Relaxed structures: ZrTa2C3

One point defect at a time was put into ZrTa2C3: C vacancy (site 2 of 2); Zr vacancy. The perfect cell has 30 atoms. Its lattice was held, and the atoms relaxed.

A neutral C vacancy (site 2 of 2) in ZrTa2C3 (Immm), 30-atom cell, relaxed in r2SCAN (VASP):
{"group": "C2/m", "cell": {"a": 10.638, "b": 9.634, "c": 7.859, "beta": 119.38}, "sites": [["C", "4h", 0, 0.175, 0.5], ["C", "4i", 0.1037, 0, 0.9055], ["C", "4i", 0.1994, 0.5, 0.3007], ["C", "8j", 0.0999, 0.3281, 0.8994], ["C", "8j", 0.2012, 0.1723, 0.3022], ["Ta", "4g", 0, 0.1672, 0], ["Ta", "8j", 0.1032, 0.3259, 0.3917], ["Ta", "8j", 0.2023, 0.1659, 0.8019], ["Zr", "2b", 0, 0.5, 0], ["Zr", "4i", 0.0989, 0, 0.3992], ["Zr", "4i", 0.2015, 0.5, 0.7995]]}

A neutral C vacancy (site 2 of 2) in ZrTa2C3 (Immm), 30-atom cell, relaxed in PBE (VASP):
{"group": "C2/m", "cell": {"a": 10.653, "b": 9.649, "c": 7.871, "beta": 119.38}, "sites": [["C", "4h", 0, 0.1746, 0.5], ["C", "4i", 0.1037, 0, 0.9053], ["C", "4i", 0.1992, 0.5, 0.3008], ["C", "8j", 0.0998, 0.3284, 0.8993], ["C", "8j", 0.2012, 0.172, 0.3022], ["Ta", "4g", 0, 0.1672, 0], ["Ta", "8j", 0.1033, 0.326, 0.3921], ["Ta", "8j", 0.2017, 0.1661, 0.8013], ["Zr", "2b", 0, 0.5, 0], ["Zr", "4i", 0.0991, 0, 0.3992], ["Zr", "4i", 0.2017, 0.5, 0.8002]]}

A neutral Zr vacancy in ZrTa2C3 (Immm), 30-atom cell, relaxed in PBE (VASP):
{"group": "C2/m", "cell": {"a": 10.653, "b": 9.649, "c": 7.871, "beta": 119.38}, "sites": [["C", "2c", 0, 0, 0.5], ["C", "4h", 0, 0.3282, 0.5], ["C", "4i", 0.1023, 0.5, 0.9], ["C", "4i", 0.1985, 0, 0.2997], ["C", "8j", 0.1013, 0.1758, 0.8983], ["C", "8j", 0.1986, 0.327, 0.2982], ["Ta", "4g", 0, 0.3271, 0], ["Ta", "8j", 0.0951, 0.1643, 0.3926], ["Ta", "8j", 0.2113, 0.3392, 0.8046], ["Zr", "4i", 0.0963, 0.5, 0.3945], ["Zr", "4i", 0.1983, 0, 0.8037]]}
